Relaxed structures: MoP2

The crystal structure of MoP2 was changed from Cmc21 to C2/m or pyrite. The composition was held, and the atoms and the lattice relaxed within each structure's symmetry.

MoP2 (C2/m), relaxed in r2SCAN (our DFT code):
{"group": "C2/m", "cell": {"a": 8.478, "b": 3.17, "c": 7.491, "beta": 119.23}, "sites": [["Mo", "4i", 0.1582, 0, 0.2065], ["P", "4i", 0.1018, 0.5, 0.904], ["P", "4i", 0.1391, 0, 0.5254]]}

MoP2 (Pa-3), spin-polarized, unstable to distortion according to a learned potential, relaxed in PBEsol (Quantum ESPRESSO):
{"group": "Pa-3", "cell": {"a": 5.912}, "sites": [["Mo", "4a", 0, 0, 0], ["P", "8c", 0.1083, 0.6083, 0.8917]]}
